Relaxed structures: MgCu2SiS4

Biaxial strain was applied to MgCu2SiS4 in the (100) plane. Positive strain is tensile. The atoms and the rest of the lattice relaxed, so that the only stress is the imposed one.

MgCu2SiS4 (Pmn21), -0.75% biaxial strain in the (100) plane, relaxed in HSE06 (VASP):
{"group": "Pmn2_1", "cell": {"a": 7.613, "b": 6.416, "c": 6.148}, "sites": [["Cu", "4b", 0.2477, 0.8217, 0.0004], ["Mg", "2a", 0, 0.6566, 0.5118], ["S", "2a", 0, 0.3069, 0.6614], ["S", "2a", 0, 0.6389, 0.1122], ["S", "4b", 0.227, 0.1654, 0.1267], ["Si", "2a", 0, 0.3228, 0.0075]]}

MgCu2SiS4 (Pmn21), -0.75% biaxial strain in the (100) plane, relaxed in PBEsol (VASP):
{"group": "Pmn2_1", "cell": {"a": 7.575, "b": 6.304, "c": 6.088}, "sites": [["Cu", "4b", 0.248, 0.8209, 0.0003], ["Mg", "2a", 0, 0.6585, 0.5115], ["S", "2a", 0, 0.3, 0.6563], ["S", "2a", 0, 0.6471, 0.1084], ["S", "4b", 0.228, 0.1604, 0.1314], ["Si", "2a", 0, 0.3219, 0.0075]]}

MgCu2SiS4 (Pmn21), -0.75% biaxial strain in the (100) plane, relaxed in r2SCAN (VASP):
{"group": "Pmn2_1", "cell": {"a": 7.59, "b": 6.355, "c": 6.12}, "sites": [["Cu", "4b", 0.2479, 0.8225, 0.0005], ["Mg", "2a", 0, 0.6584, 0.5109], ["S", "2a", 0, 0.3042, 0.6585], ["S", "2a", 0, 0.6437, 0.1103], ["S", "4b", 0.2277, 0.1635, 0.1296], ["Si", "2a", 0, 0.3228, 0.0071]]}

MgCu2SiS4 (Pmn21), +0.75% biaxial strain in the (100) plane, relaxed in HSE06 (VASP):
{"group": "Pmn2_1", "cell": {"a": 7.51, "b": 6.513, "c": 6.241}, "sites": [["Cu", "4b", 0.2475, 0.8237, 0.9984], ["Mg", "2a", 0, 0.6517, 0.5095], ["S", "2a", 0, 0.3087, 0.6655], ["S", "2a", 0, 0.6337, 0.1133], ["S", "4b", 0.2288, 0.1638, 0.1271], ["Si", "2a", 0, 0.3219, 0.0079]]}

MgCu2SiS4 (Pmn21), +0.75% biaxial strain in the (100) plane, relaxed in PBEsol (VASP):
{"group": "Pmn2_1", "cell": {"a": 7.463, "b": 6.399, "c": 6.18}, "sites": [["Cu", "4b", 0.2477, 0.8233, 0.9985], ["Mg", "2a", 0, 0.6535, 0.5084], ["S", "2a", 0, 0.302, 0.6601], ["S", "2a", 0, 0.642, 0.109], ["S", "4b", 0.2299, 0.1584, 0.1324], ["Si", "2a", 0, 0.3207, 0.0078]]}

MgCu2SiS4 (Pmn21), +0.75% biaxial strain in the (100) plane, relaxed in r2SCAN (VASP):
{"group": "Pmn2_1", "cell": {"a": 7.483, "b": 6.451, "c": 6.212}, "sites": [["Cu", "4b", 0.2483, 0.8253, 0.9985], ["Mg", "2a", 0, 0.6534, 0.5081], ["S", "2a", 0, 0.3061, 0.6627], ["S", "2a", 0, 0.639, 0.111], ["S", "4b", 0.2295, 0.1619, 0.1303], ["Si", "2a", 0, 0.322, 0.0077]]}

MgCu2SiS4 (Pmn21), +1.5% biaxial strain in the (100) plane, relaxed in HSE06 (VASP):
{"group": "Pmn2_1", "cell": {"a": 7.459, "b": 6.562, "c": 6.288}, "sites": [["Cu", "4b", 0.2473, 0.8245, 0.9975], ["Mg", "2a", 0, 0.6491, 0.5085], ["S", "2a", 0, 0.3094, 0.6676], ["S", "2a", 0, 0.6311, 0.1139], ["S", "4b", 0.2297, 0.1632, 0.1271], ["Si", "2a", 0, 0.3214, 0.008]]}

MgCu2SiS4 (Pmn21), +1.5% biaxial strain in the (100) plane, relaxed in PBEsol (VASP):
{"group": "Pmn2_1", "cell": {"a": 7.408, "b": 6.447, "c": 6.226}, "sites": [["Cu", "4b", 0.2475, 0.8243, 0.9975], ["Mg", "2a", 0, 0.651, 0.5072], ["S", "2a", 0, 0.3028, 0.6621], ["S", "2a", 0, 0.6394, 0.1093], ["S", "4b", 0.2309, 0.1574, 0.1327], ["Si", "2a", 0, 0.3201, 0.008]]}

MgCu2SiS4 (Pmn21), +1.5% biaxial strain in the (100) plane, relaxed in r2SCAN (VASP):
{"group": "Pmn2_1", "cell": {"a": 7.433, "b": 6.499, "c": 6.258}, "sites": [["Cu", "4b", 0.2484, 0.826, 0.9975], ["Mg", "2a", 0, 0.651, 0.5071], ["S", "2a", 0, 0.3069, 0.6647], ["S", "2a", 0, 0.6365, 0.1114], ["S", "4b", 0.2304, 0.161, 0.1305], ["Si", "2a", 0, 0.3214, 0.008]]}

MgCu2SiS4 (Pmn21), +1.5% biaxial strain in the (100) plane, other dimensions held, relaxed in HSE06 (VASP):
{"group": "Pmn2_1", "cell": {"a": 7.562, "b": 6.562, "c": 6.288}, "sites": [["Cu", "4b", 0.248, 0.8238, 0.9987], ["Mg", "2a", 0, 0.6511, 0.5091], ["S", "2a", 0, 0.3092, 0.6666], ["S", "2a", 0, 0.6328, 0.1129], ["S", "4b", 0.2282, 0.1649, 0.1266], ["Si", "2a", 0, 0.3221, 0.0078]]}

MgCu2SiS4 (Pmn21), +1.5% biaxial strain in the (100) plane, other dimensions held, relaxed in PBEsol (VASP):
{"group": "Pmn2_1", "cell": {"a": 7.518, "b": 6.447, "c": 6.226}, "sites": [["Cu", "4b", 0.2482, 0.8237, 0.9989], ["Mg", "2a", 0, 0.6532, 0.5081], ["S", "2a", 0, 0.3021, 0.6608], ["S", "2a", 0, 0.6414, 0.1081], ["S", "4b", 0.2292, 0.1592, 0.1323], ["Si", "2a", 0, 0.3208, 0.0077]]}

MgCu2SiS4 (Pmn21), +1.5% biaxial strain in the (100) plane, other dimensions held, relaxed in r2SCAN (VASP):
{"group": "Pmn2_1", "cell": {"a": 7.531, "b": 6.499, "c": 6.258}, "sites": [["Cu", "4b", 0.2484, 0.8253, 0.999], ["Mg", "2a", 0, 0.6528, 0.5078], ["S", "2a", 0, 0.3063, 0.6636], ["S", "2a", 0, 0.6379, 0.1105], ["S", "4b", 0.2289, 0.1625, 0.1299], ["Si", "2a", 0, 0.3219, 0.0075]]}
